Relaxed structures: HfSTe

In HfSTe, every Hf atom was replaced by Mn or Ta. Each began in the structure of HfSTe, and the atoms and the lattice relaxed within its symmetry.

HfSTe (F-43m), relaxed in r2SCAN (our DFT code):
{"group": "F-43m", "cell": {"a": 11.073}, "sites": [["Hf", "16e", 0.1176, 0.1176, 0.1176], ["S", "16e", 0.113, 0.113, 0.887], ["Te", "16e", 0.1209, 0.1209, 0.3791]]}

HfSTe (F-43m), relaxed in LAK (VASP):
{"group": "F-43m", "cell": {"a": 11.218}, "sites": [["Hf", "16e", 0.1172, 0.1172, 0.1172], ["S", "16e", 0.1116, 0.1116, 0.8884], ["Te", "16e", 0.122, 0.122, 0.378]]}

HfSTe (F-43m), relaxed in PBEsol0 (our DFT code):
{"group": "F-43m", "cell": {"a": 10.946}, "sites": [["Hf", "16e", 0.1182, 0.1182, 0.1182], ["S", "16e", 0.1137, 0.1137, 0.8863], ["Te", "16e", 0.1196, 0.1196, 0.3804]]}

HfSTe (F-43m), relaxed in vdW-DF-cx (SIESTA):
{"group": "F-43m", "cell": {"a": 10.87}, "sites": [["Hf", "16e", 0.1177, 0.1177, 0.1177], ["S", "16e", 0.1162, 0.1162, 0.8838], ["Te", "16e", 0.1179, 0.1179, 0.3821]]}

MnSTe (F-43m), relaxed in PBEsol (our DFT code):
{"group": "F-43m", "cell": {"a": 9.597}, "sites": [["Mn", "16e", 0.0958, 0.0958, 0.0958], ["S", "16e", 0.1262, 0.1262, 0.8738], ["Te", "16e", 0.1293, 0.1293, 0.3707]]}

MnSTe (F-43m), relaxed in AM05 (VASP):
{"group": "F-43m", "cell": {"a": 9.6}, "sites": [["Mn", "16e", 0.0956, 0.0956, 0.0956], ["S", "16e", 0.1259, 0.1259, 0.8741], ["Te", "16e", 0.1297, 0.1297, 0.3703]]}

MnSTe (F-43m), relaxed in LAK (VASP):
{"group": "F-43m", "cell": {"a": 9.921}, "sites": [["Mn", "16e", 0.096, 0.096, 0.096], ["S", "16e", 0.1224, 0.1224, 0.8776], ["Te", "16e", 0.1317, 0.1317, 0.3683]]}

MnSTe (F-43m), relaxed in PBEsol0 (our DFT code):
{"group": "F-43m", "cell": {"a": 9.519}, "sites": [["Mn", "16e", 0.1543, 0.1543, 0.3457], ["S", "16e", 0.1251, 0.1251, 0.1251], ["Te", "16e", 0.1203, 0.1203, 0.6203]]}

MnSTe (F-43m), relaxed in HSE06 (our DFT code):
{"group": "F-43m", "cell": {"a": 9.633}, "sites": [["Mn", "16e", 0.0957, 0.0957, 0.0957], ["S", "16e", 0.1239, 0.1239, 0.8761], ["Te", "16e", 0.13, 0.13, 0.37]]}

MnSTe (F-43m), relaxed in vdW-DF-cx (SIESTA):
{"group": "F-43m", "cell": {"a": 9.661}, "sites": [["Mn", "16e", 0.0952, 0.0952, 0.0952], ["S", "16e", 0.1268, 0.1268, 0.8732], ["Te", "16e", 0.1275, 0.1275, 0.3725]]}

TaSTe (F-43m), relaxed in r2SCAN (our DFT code):
{"group": "F-43m", "cell": {"a": 10.594}, "sites": [["S", "16e", 0.1261, 0.1261, 0.8739], ["Ta", "16e", 0.099, 0.099, 0.099], ["Te", "16e", 0.1289, 0.1289, 0.3711]]}

TaSTe (F-43m), relaxed in AM05 (VASP):
{"group": "F-43m", "cell": {"a": 10.473}, "sites": [["S", "16e", 0.1274, 0.1274, 0.8726], ["Ta", "16e", 0.099, 0.099, 0.099], ["Te", "16e", 0.1287, 0.1287, 0.3713]]}

TaSTe (F-43m), relaxed in LAK (VASP):
{"group": "F-43m", "cell": {"a": 10.765}, "sites": [["S", "16e", 0.1247, 0.1247, 0.8753], ["Ta", "16e", 0.0984, 0.0984, 0.0984], ["Te", "16e", 0.13, 0.13, 0.37]]}

TaSTe (F-43m), relaxed in HSE06 (our DFT code):
{"group": "F-43m", "cell": {"a": 10.555}, "sites": [["S", "16e", 0.1262, 0.1262, 0.8738], ["Ta", "16e", 0.0989, 0.0989, 0.0989], ["Te", "16e", 0.1289, 0.1289, 0.3711]]}

TaSTe (F-43m), relaxed in vdW-DF-cx (SIESTA):
{"group": "F-43m", "cell": {"a": 10.432}, "sites": [["S", "16e", 0.1293, 0.1293, 0.8707], ["Ta", "16e", 0.0993, 0.0993, 0.0993], ["Te", "16e", 0.1255, 0.1255, 0.3745]]}

TaSTe (F-43m), held on the lattice of HfSTe, relaxed in r2SCAN (our DFT code):
{"group": "F-43m", "cell": {"a": 11.073}, "sites": [["S", "16e", 0.1195, 0.1195, 0.8805], ["Ta", "16e", 0.0972, 0.0972, 0.0972], ["Te", "16e", 0.1347, 0.1347, 0.3653]]}

TaSTe (F-43m), held on the lattice of HfSTe, relaxed in PBEsol (our DFT code):
{"group": "F-43m", "cell": {"a": 10.87}, "sites": [["S", "16e", 0.122, 0.122, 0.878], ["Ta", "16e", 0.0978, 0.0978, 0.0978], ["Te", "16e", 0.1338, 0.3662, 0.1338]]}

TaSTe (F-43m), held on the lattice of HfSTe, relaxed in AM05 (VASP):
{"group": "F-43m", "cell": {"a": 10.9}, "sites": [["S", "16e", 0.1214, 0.1214, 0.8786], ["Ta", "16e", 0.0974, 0.0974, 0.0974], ["Te", "16e", 0.1349, 0.1349, 0.3651]]}

TaSTe (F-43m), held on the lattice of HfSTe, relaxed in LAK (VASP):
{"group": "F-43m", "cell": {"a": 11.219}, "sites": [["S", "16e", 0.1185, 0.1185, 0.8815], ["Ta", "16e", 0.0967, 0.0967, 0.0967], ["Te", "16e", 0.1349, 0.1349, 0.3651]]}

TaSTe (F-43m), held on the lattice of HfSTe, relaxed in HSE06 (our DFT code):
{"group": "F-43m", "cell": {"a": 11.07}, "sites": [["S", "16e", 0.1192, 0.1192, 0.8808], ["Ta", "16e", 0.097, 0.097, 0.097], ["Te", "16e", 0.1355, 0.3645, 0.1355]]}

TaSTe (F-43m), held on the lattice of HfSTe, relaxed in vdW-DF-cx (SIESTA):
{"group": "F-43m", "cell": {"a": 10.875}, "sites": [["S", "16e", 0.127, 0.127, 0.127], ["Ta", "16e", 0.1525, 0.1525, 0.3475], ["Te", "16e", 0.119, 0.119, 0.619]]}
